Relaxed structures: Hf3STe5

In Hf3STe5, every Hf atom was replaced by Ti, Zr or Sn. Each began in the structure of Hf3STe5, and the atoms and the lattice relaxed within its symmetry.

Hf3STe5 (P3m1), relaxed in rVV10 (our DFT code):
{"group": "P3m1", "cell": {"a": 3.948, "c": 19.93}, "sites": [["Hf", "1a", 0, 0, 0.0161], ["Hf", "1a", 0, 0, 0.3257], ["Hf", "1a", 0, 0, 0.6687], ["S", "1b", "1/3", "2/3", 0.0783], ["Te", "1b", "1/3", "2/3", 0.4162], ["Te", "1b", "1/3", "2/3", 0.7593], ["Te", "1c", "2/3", "1/3", 0.2351], ["Te", "1c", "2/3", "1/3", 0.5781], ["Te", "1c", "2/3", "1/3", 0.9226]]}

Hf3STe5 (P3m1), relaxed in LDA (GPAW):
{"group": "P3m1", "cell": {"a": 3.775, "c": 19.2}, "sites": [["Hf", "1a", 0, 0, 0.0143], ["Hf", "1a", 0, 0, 0.3272], ["Hf", "1a", 0, 0, 0.6687], ["S", "1b", "1/3", "2/3", 0.0805], ["Te", "1b", "1/3", "2/3", 0.421], ["Te", "1b", "1/3", "2/3", 0.7623], ["Te", "1c", "2/3", "1/3", 0.2334], ["Te", "1c", "2/3", "1/3", 0.5749], ["Te", "1c", "2/3", "1/3", 0.9178]]}

Hf3STe5 (P3m1), relaxed in BEEF-vdW (VASP):
{"group": "P3m1", "cell": {"a": 3.928, "c": 20.925}, "sites": [["Hf", "1a", 0, 0, 0.0125], ["Hf", "1a", 0, 0, 0.3298], ["Hf", "1a", 0, 0, 0.6677], ["S", "1b", "1/3", "2/3", 0.0713], ["Te", "1b", "1/3", "2/3", 0.4157], ["Te", "1b", "1/3", "2/3", 0.7537], ["Te", "1c", "2/3", "1/3", 0.2438], ["Te", "1c", "2/3", "1/3", 0.5817], ["Te", "1c", "2/3", "1/3", 0.9237]]}

Hf3STe5 (P3m1), relaxed in r2SCAN+rVV10 (our DFT code):
{"group": "P3m1", "cell": {"a": 3.908, "c": 19.941}, "sites": [["Hf", "1a", 0, 0, 0.0154], ["Hf", "1a", 0, 0, 0.3261], ["Hf", "1a", 0, 0, 0.6685], ["S", "1b", "1/3", "2/3", 0.0772], ["Te", "1b", "1/3", "2/3", 0.415], ["Te", "1b", "1/3", "2/3", 0.7574], ["Te", "1c", "2/3", "1/3", 0.2371], ["Te", "1c", "2/3", "1/3", 0.5795], ["Te", "1c", "2/3", "1/3", 0.9238]]}

Hf3STe5 (P3m1), relaxed in vdW-DF (SIESTA):
{"group": "P3m1", "cell": {"a": 4.007, "c": 21.007}, "sites": [["Hf", "1a", 0, 0, 0.0163], ["Hf", "1a", 0, 0, 0.3256], ["Hf", "1a", 0, 0, 0.6681], ["S", "1b", "1/3", "2/3", 0.0747], ["Te", "1b", "1/3", "2/3", 0.4109], ["Te", "1b", "1/3", "2/3", 0.7535], ["Te", "1c", "2/3", "1/3", 0.2401], ["Te", "1c", "2/3", "1/3", 0.5826], ["Te", "1c", "2/3", "1/3", 0.9282]]}

Ti3STe5 (P3m1), relaxed in rVV10 (our DFT code):
{"group": "P3m1", "cell": {"a": 3.743, "c": 19.807}, "sites": [["S", "1b", "1/3", "2/3", 0.0782], ["Te", "1b", "1/3", "2/3", 0.4135], ["Te", "1b", "1/3", "2/3", 0.7569], ["Te", "1c", "2/3", "1/3", 0.2352], ["Te", "1c", "2/3", "1/3", 0.5786], ["Te", "1c", "2/3", "1/3", 0.9255], ["Ti", "1a", 0, 0, 0.0197], ["Ti", "1a", 0, 0, 0.3246], ["Ti", "1a", 0, 0, 0.6678]]}

Ti3STe5 (P3m1), relaxed in BEEF-vdW (VASP):
{"group": "P3m1", "cell": {"a": 3.72, "c": 20.662}, "sites": [["S", "1b", "1/3", "2/3", 0.0743], ["Te", "1b", "1/3", "2/3", 0.4118], ["Te", "1b", "1/3", "2/3", 0.752], ["Te", "1c", "2/3", "1/3", 0.2409], ["Te", "1c", "2/3", "1/3", 0.581], ["Te", "1c", "2/3", "1/3", 0.9283], ["Ti", "1a", 0, 0, 0.0186], ["Ti", "1a", 0, 0, 0.3266], ["Ti", "1a", 0, 0, 0.6665]]}

Ti3STe5 (P3m1), relaxed in r2SCAN+rVV10 (our DFT code):
{"group": "P3m1", "cell": {"a": 3.701, "c": 19.825}, "sites": [["S", "1b", "1/3", "2/3", 0.0776], ["Te", "1b", "1/3", "2/3", 0.4124], ["Te", "1b", "1/3", "2/3", 0.755], ["Te", "1c", "2/3", "1/3", 0.237], ["Te", "1c", "2/3", "1/3", 0.5796], ["Te", "1c", "2/3", "1/3", 0.927], ["Ti", "1a", 0, 0, 0.0192], ["Ti", "1a", 0, 0, 0.3249], ["Ti", "1a", 0, 0, 0.6673]]}

Ti3STe5 (P3m1), relaxed in vdW-DF (SIESTA):
{"group": "P3m1", "cell": {"a": 3.822, "c": 21.061}, "sites": [["S", "1b", "1/3", "2/3", 0.0749], ["Te", "1b", "1/3", "2/3", 0.4076], ["Te", "1b", "1/3", "2/3", 0.7508], ["Te", "1c", "2/3", "1/3", 0.2402], ["Te", "1c", "2/3", "1/3", 0.5833], ["Te", "1c", "2/3", "1/3", 0.9316], ["Ti", "1a", 0, 0, 0.0206], ["Ti", "1a", 0, 0, 0.3239], ["Ti", "1a", 0, 0, 0.6671]]}

Zr3STe5 (P3m1), relaxed in rVV10 (our DFT code):
{"group": "P3m1", "cell": {"a": 3.958, "c": 19.888}, "sites": [["S", "1b", "1/3", "2/3", 0.0788], ["Te", "1b", "1/3", "2/3", 0.418], ["Te", "1b", "1/3", "2/3", 0.7607], ["Te", "1c", "2/3", "1/3", 0.2339], ["Te", "1c", "2/3", "1/3", 0.5766], ["Te", "1c", "2/3", "1/3", 0.9209], ["Zr", "1a", 0, 0, 0.0163], ["Zr", "1a", 0, 0, 0.326], ["Zr", "1a", 0, 0, 0.6687]]}

Zr3STe5 (P3m1), relaxed in BEEF-vdW (VASP):
{"group": "P3m1", "cell": {"a": 3.941, "c": 20.862}, "sites": [["S", "1b", "1/3", "2/3", 0.0717], ["Te", "1b", "1/3", "2/3", 0.418], ["Te", "1b", "1/3", "2/3", 0.7552], ["Te", "1c", "2/3", "1/3", 0.2428], ["Te", "1c", "2/3", "1/3", 0.58], ["Te", "1c", "2/3", "1/3", 0.9217], ["Zr", "1a", 0, 0, 0.0125], ["Zr", "1a", 0, 0, 0.3305], ["Zr", "1a", 0, 0, 0.6676]]}

Zr3STe5 (P3m1), relaxed in vdW-DF (SIESTA):
{"group": "P3m1", "cell": {"a": 4.021, "c": 21.143}, "sites": [["S", "1b", "1/3", "2/3", 0.0751], ["Te", "1b", "1/3", "2/3", 0.4117], ["Te", "1b", "1/3", "2/3", 0.7542], ["Te", "1c", "2/3", "1/3", 0.2392], ["Te", "1c", "2/3", "1/3", 0.5817], ["Te", "1c", "2/3", "1/3", 0.9274], ["Zr", "1a", 0, 0, 0.017], ["Zr", "1a", 0, 0, 0.3255], ["Zr", "1a", 0, 0, 0.668]]}

Sn3STe5 (P3m1), relaxed in rVV10 (our DFT code):
{"group": "P3m1", "cell": {"a": 4.352, "c": 16.965}, "sites": [["S", "1b", "1/3", "2/3", 0.0987], ["Sn", "1a", 0, 0, 0.017], ["Sn", "1a", 0, 0, 0.3207], ["Sn", "1a", 0, 0, 0.6688], ["Te", "1b", "1/3", "2/3", 0.4306], ["Te", "1b", "1/3", "2/3", 0.7736], ["Te", "1c", "2/3", "1/3", 0.2201], ["Te", "1c", "2/3", "1/3", 0.5598], ["Te", "1c", "2/3", "1/3", 0.9107]]}

Sn3STe5 (P3m1), relaxed in LDA (GPAW):
{"group": "P3m1", "cell": {"a": 4.174, "c": 16.443}, "sites": [["S", "1b", "1/3", "2/3", 0.1017], ["Sn", "1a", 0, 0, 0.0183], ["Sn", "1a", 0, 0, 0.3198], ["Sn", "1a", 0, 0, 0.6685], ["Te", "1b", "1/3", "2/3", 0.4288], ["Te", "1b", "1/3", "2/3", 0.7743], ["Te", "1c", "2/3", "1/3", 0.217], ["Te", "1c", "2/3", "1/3", 0.5594], ["Te", "1c", "2/3", "1/3", 0.9123]]}

Sn3STe5 (P3m1), relaxed in BEEF-vdW (VASP):
{"group": "P3m1", "cell": {"a": 4.294, "c": 17.562}, "sites": [["S", "1b", "1/3", "2/3", 0.0842], ["Sn", "1a", 0, 0, 0.0092], ["Sn", "1a", 0, 0, 0.3276], ["Sn", "1a", 0, 0, 0.6699], ["Te", "1b", "1/3", "2/3", 0.4341], ["Te", "1b", "1/3", "2/3", 0.7736], ["Te", "1c", "2/3", "1/3", 0.23], ["Te", "1c", "2/3", "1/3", 0.5665], ["Te", "1c", "2/3", "1/3", 0.9048]]}

Sn3STe5 (P3m1), relaxed in vdW-DF (SIESTA):
{"group": "P3m1", "cell": {"a": 4.422, "c": 17.525}, "sites": [["S", "1b", "1/3", "2/3", 0.0954], ["Sn", "1a", 0, 0, 0.0157], ["Sn", "1a", 0, 0, 0.322], ["Sn", "1a", 0, 0, 0.6686], ["Te", "1b", "1/3", "2/3", 0.4287], ["Te", "1b", "1/3", "2/3", 0.7715], ["Te", "1c", "2/3", "1/3", 0.2232], ["Te", "1c", "2/3", "1/3", 0.563], ["Te", "1c", "2/3", "1/3", 0.9116]]}

Ti3STe5 (P3m1), held on the lattice of Hf3STe5, relaxed in rVV10 (our DFT code):
{"group": "P3m1", "cell": {"a": 3.948, "c": 19.93}, "sites": [["S", "1b", "1/3", "2/3", 0.0704], ["Te", "1b", "1/3", "2/3", 0.4115], ["Te", "1b", "1/3", "2/3", 0.7524], ["Te", "1c", "2/3", "1/3", 0.2423], ["Te", "1c", "2/3", "1/3", 0.5833], ["Te", "1c", "2/3", "1/3", 0.9271], ["Ti", "1a", 0, 0, 0.0182], ["Ti", "1a", 0, 0, 0.3271], ["Ti", "1a", 0, 0, 0.6679]]}

Ti3STe5 (P3m1), held on the lattice of Hf3STe5, relaxed in BEEF-vdW (VASP):
{"group": "P3m1", "cell": {"a": 3.928, "c": 20.93}, "sites": [["S", "1b", "1/3", "2/3", 0.0695], ["Te", "1b", "1/3", "2/3", 0.4114], ["Te", "1b", "1/3", "2/3", 0.7409], ["Te", "1c", "2/3", "1/3", 0.2511], ["Te", "1c", "2/3", "1/3", 0.5806], ["Te", "1c", "2/3", "1/3", 0.934], ["Ti", "1a", 0, 0, 0.0204], ["Ti", "1a", 0, 0, 0.3315], ["Ti", "1a", 0, 0, 0.6606]]}

Ti3STe5 (P3m1), held on the lattice of Hf3STe5, relaxed in r2SCAN+rVV10 (our DFT code):
{"group": "P3m1", "cell": {"a": 3.908, "c": 19.942}, "sites": [["S", "1b", "1/3", "2/3", 0.0706], ["Te", "1b", "1/3", "2/3", 0.4096], ["Te", "1b", "1/3", "2/3", 0.7502], ["Te", "1c", "2/3", "1/3", 0.2435], ["Te", "1c", "2/3", "1/3", 0.5841], ["Te", "1c", "2/3", "1/3", 0.9297], ["Ti", "1a", 0, 0, 0.0183], ["Ti", "1a", 0, 0, 0.3268], ["Ti", "1a", 0, 0, 0.6672]]}

Ti3STe5 (P3m1), held on the lattice of Hf3STe5, relaxed in vdW-DF (SIESTA):
{"group": "P3m1", "cell": {"a": 4.007, "c": 21.052}, "sites": [["S", "1b", "1/3", "2/3", 0.0704], ["Te", "1b", "1/3", "2/3", 0.4055], ["Te", "1b", "1/3", "2/3", 0.7467], ["Te", "1c", "2/3", "1/3", 0.2448], ["Te", "1c", "2/3", "1/3", 0.5859], ["Te", "1c", "2/3", "1/3", 0.9343], ["Ti", "1a", 0, 0, 0.0209], ["Ti", "1a", 0, 0, 0.3252], ["Ti", "1a", 0, 0, 0.6663]]}
